Relaxed structures: Mg2SnSiN4

Biaxial strain was applied to Mg2SnSiN4 in the (100) plane. Positive strain is tensile. The atoms and the rest of the lattice relaxed, so that the only stress is the imposed one.

Mg2SnSiN4 (I-4), -1.5% biaxial strain in the (100) plane, relaxed in PBE (VASP):
{"group": "C2", "cell": {"a": 6.698, "b": 8.756, "c": 4.667, "beta": 134.13}, "sites": [["Mg", "2a", 0, 0.9994, 0], ["Mg", "2b", 0, 0.7505, 0.5], ["N", "4c", 0.2187, 0.3879, 0.4378], ["N", "4c", 0.2199, 0.6123, 0], ["Si", "2a", 0, 0.5004, 0], ["Sn", "2b", 0, 0.2494, 0.5]]}

Mg2SnSiN4 (I-4), -0.75% biaxial strain in the (100) plane, relaxed in PBE (VASP):
{"group": "C2", "cell": {"a": 6.7, "b": 8.823, "c": 4.703, "beta": 134.56}, "sites": [["Mg", "2a", 0, 0.9997, 0], ["Mg", "2b", 0, 0.7502, 0.5], ["N", "4c", 0.2186, 0.3878, 0.4379], ["N", "4c", 0.2197, 0.6123, 0.0005], ["Si", "2a", 0, 0.5002, 0], ["Sn", "2b", 0, 0.2497, 0.5]]}

Mg2SnSiN4 (I-4), +0.75% biaxial strain in the (100) plane, relaxed in PBE (VASP):
{"group": "C2", "cell": {"a": 6.699, "b": 8.956, "c": 4.702, "beta": 134.55}, "sites": [["Mg", "2a", 0, 0.0004, 0], ["Mg", "2b", 0, 0.2498, 0.5], ["N", "4c", 0.2179, 0.6123, 0.4371], ["N", "4c", 0.2197, 0.3876, 0.0012], ["Si", "2a", 0, 0.4998, 0], ["Sn", "2b", 0, 0.7503, 0.5]]}

Mg2SnSiN4 (I-4), +1.5% biaxial strain in the (100) plane, relaxed in PBE (VASP):
{"group": "C2", "cell": {"a": 6.697, "b": 9.023, "c": 4.665, "beta": 134.1}, "sites": [["Mg", "2a", 0, 0.0007, 0], ["Mg", "2b", 0, 0.2497, 0.5], ["N", "4c", 0.2173, 0.6123, 0.4362], ["N", "4c", 0.2199, 0.3875, 0.0015], ["Si", "2a", 0, 0.4996, 0], ["Sn", "2b", 0, 0.7505, 0.5]]}

Mg2SnSiN4 (I-4), +1.5% biaxial strain in the (100) plane, other dimensions held, relaxed in PBE (VASP):
{"group": "C2", "cell": {"a": 6.752, "b": 9.023, "c": 4.738, "beta": 134.57}, "sites": [["Mg", "2a", 0, 0.9997, 0], ["Mg", "2b", 0, 0.7502, 0.5], ["N", "4c", 0.2165, 0.3877, 0.9974], ["N", "4c", 0.2195, 0.6124, 0.4365], ["Si", "2a", 0, 0.5002, 0], ["Sn", "2b", 0, 0.2498, 0.5]]}
